Magnetic moments of V7Ni6B8 (P6/m)

The starting structure is that of Nb7Ru6B8 (P6/m), with Ru replaced by Ni, and Nb replaced by V.

VASP relaxed the atoms and the lattice in PBE, with PBE PAW potentials (B, V_pv, Ni_pv), a 520 eV cutoff, Gaussian smearing of 0.1 eV and 4×4×9 k-points along the computed cell's own vectors. The spins are collinear and spin–orbit coupling is left out, so no moment has an orbital part. An atom's moment is the part within a sphere round it, so the atoms' moments needn't add up to the cell's.

Computing times, on virtual CPUs of a shared Intel Xeon server
Method | k-points | Work | Runs | Total CPU time
PBE (VASP) | 4×4×9 | 1 cell of 21 atoms, relaxed | 5 | 1.8 h
A total includes any relaxation, mostly from another method's geometry, and further runs for band edges, spin states, other properties or references, whose cells and meshes can differ.

The PBE formation energy is against the pure elements, each relaxed by the same method, and has no fitted corrections. In a test on known compounds, such values lay typically 0.05 eV per atom from measured enthalpies, and over 0.18 in one case of ten. It doesn't show whether the crystal is stable against other compounds.

The crystal is hexagonal, P6/m (No. 175), with a = 8.571 Å, c = 3.099 Å. These and the sites are of the conventional cell, and the computed one has 21 atoms.

Element | Site | Position | Spin moment in PBE (μB)
B | 2c | 1/3, 2/3, 0 | 0.00
B | 6k | 0.2324, 0.0716, 1/2 | 0.00
V | 1a | 0, 0, 0 | 0.00
V | 6j | 0.0832, 0.3666, 0 | 0.00
Ni | 6k | 0.5157, 0.1517, 1/2 | 0.00

Net spin moment of the 21-atom cell: PBE gives 0.00 μB
Formation energy: PBE gives −0.550 eV/atom
Volume: PBE gives 9.39 Å³ per atom

In PBE the state given has no atom with a moment of 0.1 μB or more, and no gap or one of under 0.1 eV. Its spins started with sizes of 2.5 μB on V and 1.5 μB on Ni. The crystal was first relaxed from a start with parallel spins, and two other patterns of signs were then tried at that geometry. Both ended with much the same moments as the first. An order that wasn't tried may lie lower. The relaxation kept the symmetry of the atoms and their starting spins. Any distortions of under 0.02 Å were then averaged out.